Relaxed structures: SnO2

Superlattices of SnO2 and GeO2 were built with (001) interfaces. Each has n planes of Sn and then n of Ge, and n was varied. Each stands free: its atoms and lattice relaxed, so the two kinds of layer share one in-plane lattice. The two pure crystals are given unstrained, in the same structure.

SnGeO4 (I-4m2), 1 + 1 superlattice, relaxed in PBEsol (VASP):
{"group": "I-4m2", "cell": {"a": 3.876, "c": 9.725}, "sites": [["Ge", "2d", 0, 0.5, 0.75], ["O", "4e", 0, 0, 0.2149], ["O", "4f", 0, 0.5, 0.5581], ["Sn", "2a", 0, 0, 0]]}

SnGeO4 (I-4m2), 1 + 1 superlattice, relaxed in LDA (GPAW):
{"group": "I-4m2", "cell": {"a": 3.827, "c": 9.647}, "sites": [["Ge", "2d", 0, 0.5, 0.75], ["O", "4e", 0, 0, 0.2145], ["O", "4f", 0, 0.5, 0.557], ["Sn", "2a", 0, 0, 0]]}

SnGeO4 (Pmma), 2 + 2 superlattice, relaxed in PBEsol (VASP):
{"group": "Pmma", "cell": {"a": 3.867, "b": 3.877, "c": 9.757}, "sites": [["Ge", "2f", 0.25, 0.5, 0.1119], ["O", "2e", 0.25, 0, 0.1483], ["O", "2e", 0.25, 0, 0.579], ["O", "2f", 0.25, 0.5, 0.3038], ["O", "2f", 0.25, 0.5, 0.9224], ["Sn", "2e", 0.25, 0, 0.3614]]}
